Hg2Sn2S3Te (Pmmm)

This crystal was built from Pb2Sn2S3Te (Pmmm; itself made from PbSnSeTe by substitution) by replacing Pb by Hg.

The geometry is from PBE (GPAW, 550 eV cutoff) under symmetry constraints. Values from the machine-learned potential PET-OMat-S follow a separate relaxation.

Computing times, on virtual CPUs of a shared server
Method | k-points | One run
PBE (GPAW) | 9×7×5 | 4.4 min on 2 CPUs
PET-OMat-S | n/a | under 1 s on 1 CPU
One run is the wall time to compute the 8-atom cell from scratch, at fixed geometry with those k-points, plus any analysis of its bands, orbitals and charges, which differs between methods.

A machine-learned potential finds that this structure, once disturbed, distorts and gains at least 46 meV per atom. The density of states is a broadened average over interpolated bands, and can be 20% or more from the value at the Fermi level itself. The formation energy's elemental references include the S8 molecule.

Property | Method and value
Formation energy (eV/atom) | PBE gives −0.200, PET-OMat-S gives −0.177
Volume per atom (Å³) | PBE gives 25.04, PET-OMat-S gives 25.31
Bulk modulus (GPa) | PET-OMat-S gives 51
Density of states at E_F (states/eV per atom) | PBE gives 0.30

It has no band gap in PBE.

At 0 K, PET-OMat-S finds it unstable, with imaginary vibration at the zone centre (down to 103i cm⁻¹).

data_Hg2Sn2S3Te
_symmetry_space_group_name_H-M 'Pmmm'
_symmetry_Int_Tables_number 47
_cell_length_a 4.078
_cell_length_b 6.024
_cell_length_c 8.154
_cell_angle_alpha 90
_cell_angle_beta 90
_cell_angle_gamma 90
loop_
_atom_site_label
_atom_site_fract_x
_atom_site_fract_y
_atom_site_fract_z
S1 0 0.5 0.2495
S2 0.5 0 0.5
Sn1 0.5 0.5 0
Sn2 0.5 0.5 0.5
Te1 0.5 0 0
Hg1 0 0 0.2687